IrFe6Ru2 (Immm)

IrFe6Ru2 was built from IrNi8 (I4/mmm) by replacing Ni by Ru, then replacing 75% of the Ru by Fe in an ordered pattern.

We optimised the atoms and lattice with plane-wave PBEsol, keeping the symmetry. We then ran the hybrid HSE06 on the result. For comparison we relaxed it with the machine-learned potential PET-OMat-S.

Computing times, on virtual CPUs of a shared AMD EPYC server
Method | k-points | One run
PBEsol | 9×9×9 | 86 s on 2 CPUs
HSE06 | 9×9×9 | 4.7 min on 16 CPUs
PET-OMat-S | n/a | under 1 s on 1 CPU
PBEsol+DMFT (w2dynamics) | 10×10×10 | not given
One run is the wall time to compute the 9-atom cell from scratch, at fixed geometry with those k-points, plus any analysis of its bands, orbitals and charges, which differs between methods. DMFT's k-points and times are for primitive cells, which can have fewer atoms, and one run covers its bands and all the iterations of its loop.

HSE06 tends to make a metal's bands too wide and its moments too large, so a GGA is often nearer to measurement. The density of states is a broadened average over interpolated bands, and can be 20% or more from the value at the Fermi level itself. The spins were started parallel, and another order may lie lower. A review of the runs doubts the formation energy from HSE06, as the result may owe much to the strain of another method's geometry.

{"space_group": "Immm (No. 71)", "abc_angstrom": [3.562, 7.548, 7.736], "angles": [90, 90, 90], "sites": [["Fe", "8l", 0, 0.3309, 0.3323], ["Ru", "4i", 0, 0, 0.3357], ["Fe", "4g", 0, 0.3336, 0], ["Ir", "2a", 0, 0, 0]]}

At 0 K, PET-OMat-S finds no imaginary vibration in a supercell of 72 atoms. In PBEsol it is unstable against its elements.

Property | Method and value
Formation energy (eV/atom) | PET-OMat-S gives 0.096
Spin moment per atom (μB) | HSE06 gives 2.31
Volume per atom (Å³) | PET-OMat-S gives 11.65
Bulk modulus (GPa) | PET-OMat-S gives 144
Density of states within 0.4 eV of E_F (states/eV per atom) | HSE06 gives 0.54

r2SCAN in a DFT program has no result, as it relaxes the crystal to another structure. Dynamical mean-field theory (PBEsol+DMFT in w2dynamics; U = 6.6 eV and J = 0.82 eV on Fe d; U = 4.7 eV and J = 0.62 eV on Ru d) describes the paramagnet at 600 K. Such results depend on U and J. The paramagnet is a Fermi liquid. It has a mass enhancement of 2.2 and unscreened d moments of up to 0.9 μB.